Relaxed structures: GaY2N3

One point defect at a time was put into GaY2N3: Y vacancy (site 1 of 4); Y-on-Ga antisite (site 2 of 2). The perfect cell has 36 atoms. Its lattice was held, and the atoms relaxed.

A neutral Y vacancy (site 1 of 4) in GaY2N3 (P3m1), 36-atom cell, spin-polarized, relaxed in PBEsol (VASP):
{"group": "P31m", "cell": {"a": 6.248, "c": 16.666}, "sites": [["Ga", "1a", 0, 0, 0.178], ["Ga", "2b", "1/3", "2/3", 0.186], ["Ga", "3c", 0, 0.6785, 0.3197], ["N", "1a", 0, 0, 0.0639], ["N", "1a", 0, 0, 0.3543], ["N", "1a", 0, 0, 0.6483], ["N", "2b", "1/3", "2/3", 0.07], ["N", "2b", "1/3", "2/3", 0.3366], ["N", "2b", "1/3", "2/3", 0.7077], ["N", "3c", 0, 0.6339, 0.8959], ["N", "3c", 0, 0.6467, 0.5232], ["N", "3c", 0, 0.676, 0.2045], ["Y", "1a", 0, 0, 0.501], ["Y", "2b", "1/3", "2/3", 0.475], ["Y", "2b", "1/3", "2/3", 0.8432], ["Y", "3c", 0, 0.656, 0.6582], ["Y", "3c", 0, 0.6653, 0.0296]]}

A neutral Y-on-Ga antisite (site 2 of 2) in GaY2N3 (P3m1), 36-atom cell, relaxed in PBEsol (VASP):
{"group": "P31m", "cell": {"a": 6.248, "c": 16.666}, "sites": [["Ga", "2b", "1/3", "2/3", 0.1726], ["Ga", "3c", 0, 0.637, 0.3189], ["N", "1a", 0, 0, 0.0589], ["N", "1a", 0, 0, 0.339], ["N", "1a", 0, 0, 0.71], ["N", "2b", "1/3", "2/3", 0.0573], ["N", "2b", "1/3", "2/3", 0.3525], ["N", "2b", "1/3", "2/3", 0.7049], ["N", "3c", 0, 0.6226, 0.2035], ["N", "3c", 0, 0.6642, 0.8845], ["N", "3c", 0, 0.673, 0.5287], ["Y", "1a", 0, 0, 0.1921], ["Y", "1a", 0, 0, 0.4783], ["Y", "1a", 0, 0, 0.8448], ["Y", "2b", "1/3", "2/3", 0.4888], ["Y", "2b", "1/3", "2/3", 0.8415], ["Y", "3c", 0, 0.6672, 0.0204], ["Y", "3c", 0, 0.6703, 0.6646]]}
